Relaxed structures: ScTe

Biaxial strain was applied to ScTe in the (0001) plane. Positive strain is tensile. The atoms and the rest of the lattice relaxed, so that the only stress is the imposed one.

ScTe (P63/mmc), relaxed in LDA (our DFT code):
{"group": "P6_3/mmc", "cell": {"a": 4.022, "c": 13.489}, "sites": [["Sc", "4f", "1/3", "2/3", 0.6189], ["Te", "2a", 0, 0, 0], ["Te", "2c", "1/3", "2/3", 0.25]]}

ScTe (P63/mmc), relaxed in GAM (VASP):
{"group": "P6_3/mmc", "cell": {"a": 4.148, "c": 14.066}, "sites": [["Sc", "4f", "1/3", "2/3", 0.6198], ["Te", "2a", 0, 0, 0], ["Te", "2c", "1/3", "2/3", 0.25]]}

ScTe (P63/mmc), relaxed in LAK (VASP):
{"group": "P6_3/mmc", "cell": {"a": 4.2, "c": 13.847}, "sites": [["Sc", "4f", "1/3", "2/3", 0.621], ["Te", "2a", 0, 0, 0], ["Te", "2c", "1/3", "2/3", 0.25]]}

ScTe (P63/mmc), -1% biaxial strain in the (0001) plane, relaxed in r2SCAN (our DFT code):
{"group": "P6_3/mmc", "cell": {"a": 4.09, "c": 13.897}, "sites": [["Sc", "4f", "1/3", "2/3", 0.6201], ["Te", "2a", 0, 0, 0], ["Te", "2c", "1/3", "2/3", 0.25]]}

ScTe (P63/mmc), -1% biaxial strain in the (0001) plane, relaxed in PBEsol (VASP):
{"group": "P6_3/mmc", "cell": {"a": 4.023, "c": 13.814}, "sites": [["Sc", "4f", "1/3", "2/3", 0.6196], ["Te", "2a", 0, 0, 0], ["Te", "2c", "1/3", "2/3", 0.25]]}

ScTe (P63/mmc), -1% biaxial strain in the (0001) plane, relaxed in LDA (our DFT code):
{"group": "P6_3/mmc", "cell": {"a": 3.982, "c": 13.645}, "sites": [["Sc", "4f", "1/3", "2/3", 0.6194], ["Te", "2a", 0, 0, 0], ["Te", "2c", "1/3", "2/3", 0.25]]}

ScTe (P63/mmc), -1% biaxial strain in the (0001) plane, relaxed in GAM (VASP):
{"group": "P6_3/mmc", "cell": {"a": 4.107, "c": 14.249}, "sites": [["Sc", "4f", "1/3", "2/3", 0.6204], ["Te", "2a", 0, 0, 0], ["Te", "2c", "1/3", "2/3", 0.25]]}

ScTe (P63/mmc), -1% biaxial strain in the (0001) plane, relaxed in HSE06 (our DFT code):
{"group": "P6_3/mmc", "cell": {"a": 4.057, "c": 13.902}, "sites": [["Sc", "4f", "1/3", "2/3", 0.6196], ["Te", "2a", 0, 0, 0], ["Te", "2c", "1/3", "2/3", 0.25]]}

ScTe (P63/mmc), +1% biaxial strain in the (0001) plane, relaxed in r2SCAN (our DFT code):
{"group": "P6_3/mmc", "cell": {"a": 4.173, "c": 13.608}, "sites": [["Sc", "4f", "1/3", "2/3", 0.6193], ["Te", "2a", 0, 0, 0], ["Te", "2c", "1/3", "2/3", 0.25]]}

ScTe (P63/mmc), +1% biaxial strain in the (0001) plane, relaxed in PBEsol (VASP):
{"group": "P6_3/mmc", "cell": {"a": 4.104, "c": 13.497}, "sites": [["Sc", "4f", "1/3", "2/3", 0.6186], ["Te", "2a", 0, 0, 0], ["Te", "2c", "1/3", "2/3", 0.25]]}

ScTe (P63/mmc), +1% biaxial strain in the (0001) plane, relaxed in LDA (our DFT code):
{"group": "P6_3/mmc", "cell": {"a": 4.062, "c": 13.338}, "sites": [["Sc", "4f", "1/3", "2/3", 0.6184], ["Te", "2a", 0, 0, 0], ["Te", "2c", "1/3", "2/3", 0.25]]}

ScTe (P63/mmc), +1% biaxial strain in the (0001) plane, relaxed in HSE06 (our DFT code):
{"group": "P6_3/mmc", "cell": {"a": 4.139, "c": 13.59}, "sites": [["Sc", "4f", "1/3", "2/3", 0.6182], ["Te", "2a", 0, 0, 0], ["Te", "2c", "1/3", "2/3", 0.25]]}

ScTe (P63/mmc), +2% biaxial strain in the (0001) plane, relaxed in r2SCAN (our DFT code):
{"group": "P6_3/mmc", "cell": {"a": 4.214, "c": 13.475}, "sites": [["Sc", "4f", "1/3", "2/3", 0.619], ["Te", "2a", 0, 0, 0], ["Te", "2c", "1/3", "2/3", 0.25]]}

ScTe (P63/mmc), +2% biaxial strain in the (0001) plane, relaxed in PBEsol (VASP):
{"group": "P6_3/mmc", "cell": {"a": 4.145, "c": 13.352}, "sites": [["Sc", "4f", "1/3", "2/3", 0.6182], ["Te", "2a", 0, 0, 0], ["Te", "2c", "1/3", "2/3", 0.25]]}

ScTe (P63/mmc), +2% biaxial strain in the (0001) plane, relaxed in LDA (our DFT code):
{"group": "P6_3/mmc", "cell": {"a": 4.102, "c": 13.196}, "sites": [["Sc", "4f", "1/3", "2/3", 0.6181], ["Te", "2a", 0, 0, 0], ["Te", "2c", "1/3", "2/3", 0.25]]}

ScTe (P63/mmc), +2% biaxial strain in the (0001) plane, relaxed in GAM (VASP):
{"group": "P6_3/mmc", "cell": {"a": 4.231, "c": 13.682}, "sites": [["Sc", "4f", "1/3", "2/3", 0.6179], ["Te", "2a", 0, 0, 0], ["Te", "2c", "1/3", "2/3", 0.25]]}

ScTe (P63/mmc), +2% biaxial strain in the (0001) plane, relaxed in LAK (VASP):
{"group": "P6_3/mmc", "cell": {"a": 4.284, "c": 13.576}, "sites": [["Sc", "4f", "1/3", "2/3", 0.6201], ["Te", "2a", 0, 0, 0], ["Te", "2c", "1/3", "2/3", 0.25]]}

ScTe (P63/mmc), +2% biaxial strain in the (0001) plane, relaxed in HSE06 (our DFT code):
{"group": "P6_3/mmc", "cell": {"a": 4.18, "c": 13.449}, "sites": [["Sc", "4f", "1/3", "2/3", 0.6181], ["Te", "2a", 0, 0, 0], ["Te", "2c", "1/3", "2/3", 0.25]]}

ScTe (P63/mmc), +2% biaxial strain in the (0001) plane, other dimensions held, relaxed in r2SCAN (our DFT code):
{"group": "P6_3/mmc", "cell": {"a": 4.214, "c": 13.749}, "sites": [["Sc", "4f", "1/3", "2/3", 0.6195], ["Te", "2a", 0, 0, 0], ["Te", "2c", "1/3", "2/3", 0.25]]}

ScTe (P63/mmc), +2% biaxial strain in the (0001) plane, other dimensions held, relaxed in PBEsol (VASP):
{"group": "P6_3/mmc", "cell": {"a": 4.145, "c": 13.652}, "sites": [["Sc", "4f", "1/3", "2/3", 0.6187], ["Te", "2a", 0, 0, 0], ["Te", "2c", "1/3", "2/3", 0.25]]}

ScTe (P63/mmc), +2% biaxial strain in the (0001) plane, other dimensions held, relaxed in LDA (our DFT code):
{"group": "P6_3/mmc", "cell": {"a": 4.102, "c": 13.488}, "sites": [["Sc", "4f", "1/3", "2/3", 0.6185], ["Te", "2a", 0, 0, 0], ["Te", "2c", "1/3", "2/3", 0.25]]}

ScTe (P63/mmc), +2% biaxial strain in the (0001) plane, other dimensions held, relaxed in GAM (VASP):
{"group": "P6_3/mmc", "cell": {"a": 4.231, "c": 14.067}, "sites": [["Sc", "4f", "1/3", "2/3", 0.6192], ["Te", "2a", 0, 0, 0], ["Te", "2c", "1/3", "2/3", 0.25]]}

ScTe (P63/mmc), +2% biaxial strain in the (0001) plane, other dimensions held, relaxed in HSE06 (our DFT code):
{"group": "P6_3/mmc", "cell": {"a": 4.18, "c": 13.74}, "sites": [["Sc", "4f", "1/3", "2/3", 0.6184], ["Te", "2a", 0, 0, 0], ["Te", "2c", "1/3", "2/3", 0.25]]}
